Relaxed structures: Ga2TeSe

Biaxial strain was applied to Ga2TeSe in the (0001) plane. Positive strain is tensile. The atoms and the rest of the lattice relaxed, so that the only stress is the imposed one.

Ga2TeSe (P63mc), -1.6% biaxial strain in the (0001) plane, relaxed in r2SCAN+D3(BJ) (VASP):
{"group": "P6_3mc", "cell": {"a": 3.855, "c": 16.652}, "sites": [["Ga", "2b", "1/3", "2/3", 0.1737], ["Ga", "2b", "1/3", "2/3", 0.3193], ["Se", "2b", "1/3", "2/3", 0.6066], ["Te", "2b", "1/3", "2/3", 0.9004]]}

Ga2TeSe (P63mc), -1.6% biaxial strain in the (0001) plane, relaxed in rev-vdW-DF2 (VASP):
{"group": "P6_3mc", "cell": {"a": 3.892, "c": 16.62}, "sites": [["Ga", "2b", "1/3", "2/3", 0.173], ["Ga", "2b", "1/3", "2/3", 0.3202], ["Se", "2b", "1/3", "2/3", 0.6042], ["Te", "2b", "1/3", "2/3", 0.9027]]}

Ga2TeSe (P63mc), -0.8% biaxial strain in the (0001) plane, relaxed in r2SCAN+D3(BJ) (VASP) (doubtful):
{"group": "P6_3mc", "cell": {"a": 3.886, "c": 16.573}, "sites": [["Ga", "2b", "1/3", "2/3", 0.1733], ["Ga", "2b", "1/3", "2/3", 0.3196], ["Se", "2b", "1/3", "2/3", 0.6068], ["Te", "2b", "1/3", "2/3", 0.9002]]}

Ga2TeSe (P63mc), -0.8% biaxial strain in the (0001) plane, relaxed in rev-vdW-DF2 (VASP):
{"group": "P6_3mc", "cell": {"a": 3.924, "c": 16.544}, "sites": [["Ga", "2b", "1/3", "2/3", 0.1726], ["Ga", "2b", "1/3", "2/3", 0.3206], ["Se", "2b", "1/3", "2/3", 0.6043], ["Te", "2b", "1/3", "2/3", 0.9025]]}

Ga2TeSe (P63mc), +0.8% biaxial strain in the (0001) plane, relaxed in r2SCAN+D3(BJ) (VASP):
{"group": "P6_3mc", "cell": {"a": 3.949, "c": 16.451}, "sites": [["Ga", "2b", "1/3", "2/3", 0.1727], ["Ga", "2b", "1/3", "2/3", 0.3203], ["Se", "2b", "1/3", "2/3", 0.6074], ["Te", "2b", "1/3", "2/3", 0.8996]]}

Ga2TeSe (P63mc), +0.8% biaxial strain in the (0001) plane, relaxed in rev-vdW-DF2 (VASP):
{"group": "P6_3mc", "cell": {"a": 3.987, "c": 16.389}, "sites": [["Ga", "2b", "1/3", "2/3", 0.1717], ["Ga", "2b", "1/3", "2/3", 0.3214], ["Se", "2b", "1/3", "2/3", 0.6047], ["Te", "2b", "1/3", "2/3", 0.9022]]}

Ga2TeSe (P63mc), +1.6% biaxial strain in the (0001) plane, relaxed in r2SCAN+D3(BJ) (VASP):
{"group": "P6_3mc", "cell": {"a": 3.98, "c": 16.361}, "sites": [["Ga", "2b", "1/3", "2/3", 0.1722], ["Ga", "2b", "1/3", "2/3", 0.3207], ["Se", "2b", "1/3", "2/3", 0.6075], ["Te", "2b", "1/3", "2/3", 0.8996]]}

Ga2TeSe (P63mc), +1.6% biaxial strain in the (0001) plane, relaxed in rev-vdW-DF2 (VASP):
{"group": "P6_3mc", "cell": {"a": 4.019, "c": 16.306}, "sites": [["Ga", "2b", "1/3", "2/3", 0.1712], ["Ga", "2b", "1/3", "2/3", 0.3218], ["Se", "2b", "1/3", "2/3", 0.6048], ["Te", "2b", "1/3", "2/3", 0.9021]]}

Ga2TeSe (P63mc), +1.6% biaxial strain in the (0001) plane, relaxed in LDA (GPAW):
{"group": "P6_3mc", "cell": {"a": 3.939, "c": 15.886}, "sites": [["Ga", "2b", "1/3", "2/3", 0.1706], ["Ga", "2b", "1/3", "2/3", 0.3225], ["Se", "2b", "1/3", "2/3", 0.6032], ["Te", "2b", "1/3", "2/3", 0.9038]]}

Ga2TeSe (P63mc), +1.6% biaxial strain in the (0001) plane, other dimensions held, relaxed in r2SCAN+D3(BJ) (VASP):
{"group": "P6_3mc", "cell": {"a": 3.98, "c": 16.516}, "sites": [["Ga", "2b", "1/3", "2/3", 0.1729], ["Ga", "2b", "1/3", "2/3", 0.3201], ["Se", "2b", "1/3", "2/3", 0.6086], ["Te", "2b", "1/3", "2/3", 0.8984]]}

Ga2TeSe (P63mc), +1.6% biaxial strain in the (0001) plane, other dimensions held, relaxed in rev-vdW-DF2 (VASP):
{"group": "P6_3mc", "cell": {"a": 4.019, "c": 16.464}, "sites": [["Ga", "2b", "1/3", "2/3", 0.1719], ["Ga", "2b", "1/3", "2/3", 0.3212], ["Se", "2b", "1/3", "2/3", 0.6059], ["Te", "2b", "1/3", "2/3", 0.901]]}
